Relaxed structures: ZrAlN2

In ZrAlN2, a fraction x of the Zr atoms was replaced by Hf. Every composition used one cell of 16 atoms with 4 of these sites, and the atoms and the lattice relaxed.

HfZrAl2N4 (P2/m), relaxed in PBE (VASP):
{"group": "P2/m", "cell": {"a": 5.21, "b": 3.006, "c": 5.369, "beta": 90.02}, "sites": [["Al", "1a", 0, 0, 0], ["Al", "1e", 0.5, 0.5, 0], ["Hf", "1c", 0, 0, 0.5], ["N", "2m", 0.3298, 0, 0.7859], ["N", "2n", 0.1624, 0.5, 0.2233], ["Zr", "1h", 0.5, 0.5, 0.5]]}

HfAlN2 (P-3m1), relaxed in PBE (VASP):
{"group": "P-3m1", "cell": {"a": 2.995, "c": 5.351}, "sites": [["Al", "1a", 0, 0, 0], ["Hf", "1b", 0, 0, 0.5], ["N", "2d", "1/3", "2/3", 0.7801]]}
